Crystal record: Ag2VF6 (P-3m1)

This crystal was derived from Li2VF6 (P-3m1) by replacing Li by Ag.

VASP relaxed the cell in PBE+D3(BJ), with PBE PAW potentials (F, V_sv, Ag), a 520 eV cutoff, Gaussian smearing of 0.1 eV. That geometry also served for r2SCAN (VASP).

Computing times, on virtual CPUs of a shared server
Method | k-points | One run
PBE+D3(BJ) (VASP) | 7×7×7 | 3.4 min on 4 CPUs
r2SCAN (VASP) | 7×7×7 | 9.5 min on 6 CPUs
One run is the wall time to compute the 9-atom cell from scratch, at fixed geometry with those k-points, plus any analysis of its bands, orbitals and charges, which differs between methods.

A machine-learned potential finds that this structure, once disturbed, distorts and gains at least 129 meV per atom. The spins were started parallel, and another order may lie lower.

Method | Band gap (eV) | Formation energy (eV/atom) | Spin moment per atom (μB) | Volume per atom (Å³)
PBE+D3(BJ) | 0.09 | −1.872 | 0.11 | 19.11
r2SCAN | 0.66 | n/a | 0.11 | n/a

The PBE+D3(BJ) gap is so narrow that the bands may be crossed or inverted.

{"space_group": "P-3m1 (No. 164)", "abc_angstrom": [6.515, 6.515, 4.68], "angles": [90, 90, 120], "sites": [["Ag", "2d", 0.6667, 0.3333, 0.1777], ["F", "6i", 0.2734, 0.1367, 0.224], ["V", "1a", 0, 0, 0]]}

V has 6 F at 1.87 Å; Ag has 3 F at 2.23 Å.